Tetragonal Cu3In2Sb from first principles

The starting structure is that of In (I4/mmm), with 1/2 of the In replaced by Cu and 1/6 of the In replaced by Sb in one ordered arrangement.

VASP relaxed the cell in r2SCAN, with PBE PAW potentials (Cu, In_d, Sb), a 500 eV cutoff, Gaussian smearing of 0.1 eV. That geometry also served for RPA@r2SCAN (VASP). A copy was also relaxed with PBEsol (GPAW) and the machine-learned potential PET-OMAD-S.

Computing times, on virtual CPUs of a shared AMD EPYC server
Method | k-points | One run
r2SCAN (VASP) | 12×12×3 | not given
r2SCAN (GPAW) | 12×12×3 | 2.4 min on 8 CPUs
PBEsol (GPAW) | 12×12×3 | 2.5 min on 2 CPUs
LAK (VASP) | 12×12×3 | not given
OFR2 (VASP) | 12×12×3 | not given
HSE06 (VASP) | 12×12×4 | not given
RPA@r2SCAN (VASP) | n/a | not given
PET-OMAD-S | n/a | under 1 s on 1 CPU
One run is the wall time to compute the 6-atom cell from scratch, at fixed geometry with those k-points, plus any analysis of its bands, orbitals and charges, which differs between methods. HSE06 (VASP) takes its exact exchange from every second k-point along each axis. The RPA's time for a cell covers about twenty starts of its program, on the primitive cell and several k-meshes, which count as one run.

A machine-learned potential finds that this structure, once disturbed, distorts and gains at least 106 meV per atom. The RPA's numerical error is about 5 meV per atom in a crystal with a clear gap and 15 in one without, or at times three times that, so it doesn't resolve smaller differences. The density of states is a broadened average over interpolated bands, and can be 20% or more from the value at the Fermi level itself.

The crystal is tetragonal (P4/mmm). Its primitive cell in extended XYZ format, in Å:
6
Lattice="2.1498 -2.1498 0 2.1498 2.1498 0 0 0 11.5397" pbc="T T T"
Cu 2.15 0 7.853
Cu 2.15 0 3.687
Cu 2.15 0 0
In 0 0 9.69
In 0 0 1.85
Sb 0 0 5.77

Method | Formation energy (eV/atom) | Volume per atom (Å³) | Density of states at E_F (states/eV per atom)
r2SCAN | 0.230 | 17.78 | 0.34
PBEsol | 0.182 | 17.30 | 0.35
RPA@r2SCAN | 0.163 | n/a | n/a
PET-OMAD-S | 0.197 | 17.33 | n/a

It has no band gap in r2SCAN. It has none in HSE06 either.

At 0 K, PET-OMAD-S finds it unstable, with imaginary vibration at the zone centre (down to 49i cm⁻¹). In r2SCAN it is unstable against its elements.